Relaxed structures: Ge

One point defect at a time was put into strained Ge: Ge interstitial; H interstitial. The perfect cell has 36 atoms. Its lattice was held, and the atoms relaxed.

Ge (P-3m1), under -2% of biaxial strain in the (0001) plane, relaxed in PBE (GPAW):
{"group": "P-3m1", "cell": {"a": 3.983, "c": 6.738}, "sites": [["Ge", "2d", "1/3", "2/3", 0.0646], ["Ge", "2d", "1/3", "2/3", 0.4353]]}

A neutral H interstitial in Ge (P-3m1), under -2% of biaxial strain in the (0001) plane, 36-atom cell, relaxed in PBE (GPAW):
{"group": "R3m", "cell": {"a": 11.949, "c": 20.215}, "sites": [["Ge", "3a", 0, 0, 0.1107], ["Ge", "3a", 0, 0, 0.2791], ["Ge", "3a", 0, 0, 0.4678], ["Ge", "3a", 0, 0, 0.5916], ["Ge", "3a", 0, 0, 0.8011], ["Ge", "3a", 0, 0, 0.9253], ["Ge", "9b", 0.1032, 0.5516, 0.7549], ["Ge", "9b", 0.1041, 0.5521, 0.9713], ["Ge", "9b", 0.1091, 0.5545, 0.0944], ["Ge", "9b", 0.1092, 0.5546, 0.6323], ["Ge", "9b", 0.1105, 0.5553, 0.3002], ["Ge", "9b", 0.1108, 0.2217, 0.7575], ["Ge", "18c", 0.0003, 0.334, 0.9243], ["Ge", "18c", 0.0017, 0.3335, 0.8013], ["H", "3a", 0, 0, 0.1952]]}
